Relaxed structures: KAlSeTe

In KAlSeTe, one Al atom in 8 was replaced by Cd, Sn or Pb. All runs used one cell of 32 atoms, in which the atoms and the lattice relaxed.

KAlSeTe (Fmmm), relaxed in PBE (VASP):
{"group": "Fmmm", "cell": {"a": 6.793, "b": 11.959, "c": 12.092}, "sites": [["Al", "8g", 0.2333, 0, 0.5], ["K", "8f", 0.25, 0.25, 0.25], ["Se", "8i", 0, 0, 0.3469], ["Te", "8h", 0, 0.1648, 0]]}

Cd substituting for Al in KAlSeTe (Fmmm), 1 in 8, relaxed in PBE (VASP):
32
Lattice="-6.9204 -6.0937 -5.8777 6.9204 -6.0937 5.8777 -6.9204 -6.0937 5.8777" pbc="T T T"
Te -6.679 -6.094 -3.907
K -5.191 -9.179 -2.891
Te -3.496 -6.094 -1.919
Se -10.281 -10.319 0
Se -3.702 -10.231 0
Se -6.968 -7.931 0
Al -5.368 -6.094 0
Al -1.588 -6.094 0
Te -3.496 -6.094 1.919
Te -6.956 -12.187 1.977
K -1.735 -9.185 2.837
K -1.735 -3.003 2.837
K -5.191 -9.179 2.891
K -8.655 -15.278 3.041
K -8.655 -9.097 3.041
K 1.729 -9.102 2.986
Te -3.477 -12.187 3.919
Te -6.679 -6.094 3.907
Te -0.035 -6.094 3.9
Se -6.914 -14.028 5.878
Al -5.305 -12.187 5.878
Al -1.646 -12.187 5.878
Se -0.048 -10.351 5.878
Se -6.914 -10.347 5.878
Se 3.219 -8.05 5.878
Se -3.36 -7.962 5.878
Al -4.904 -6.094 5.878
Al -1.805 -6.094 5.878
Al 1.803 -6.094 5.878
Cd 5.054 -6.094 5.878
Te -3.477 -12.187 7.836
K 1.729 -9.102 8.769

Pb substituting for Al in KAlSeTe (Fmmm), 1 in 8, spin-polarized, relaxed in PBE (VASP):
32
Lattice="-6.9289 -6.0715 -5.9906 6.9289 -6.0715 5.9906 -6.9289 -6.0715 5.9906" pbc="T T T"
Te -6.579 -6.072 -3.856
K -8.653 -9.102 -2.963
Te -3.484 -6.072 -1.942
Se -10.333 -10.275 0
Se -3.83 -10.166 0
Se -6.947 -7.912 0
Al -5.336 -6.072 0
Al -1.594 -6.072 0
Te -3.484 -6.072 1.942
Te -7.015 -12.143 2.001
K -5.183 -15.107 2.973
K -5.183 -9.179 2.973
K -8.653 -9.102 2.963
K -1.724 -9.113 3.028
K 1.746 -9.036 3.018
K 1.746 -3.107 3.018
Te -6.579 -6.072 3.856
Te -3.45 -12.143 4.03
Te -0.087 -6.072 3.989
Se -6.911 -13.984 5.991
Al -5.302 -12.143 5.991
Al -1.611 -12.143 5.991
Se -6.911 -10.302 5.991
Se -0.018 -10.303 5.991
Se 3.099 -8.048 5.991
Se -3.405 -7.94 5.991
Al -4.961 -6.072 5.991
Al -1.848 -6.072 5.991
Al 1.684 -6.072 5.991
Pb 5.12 -6.072 5.991
Te -3.45 -12.143 7.952
K -1.724 -9.113 8.953
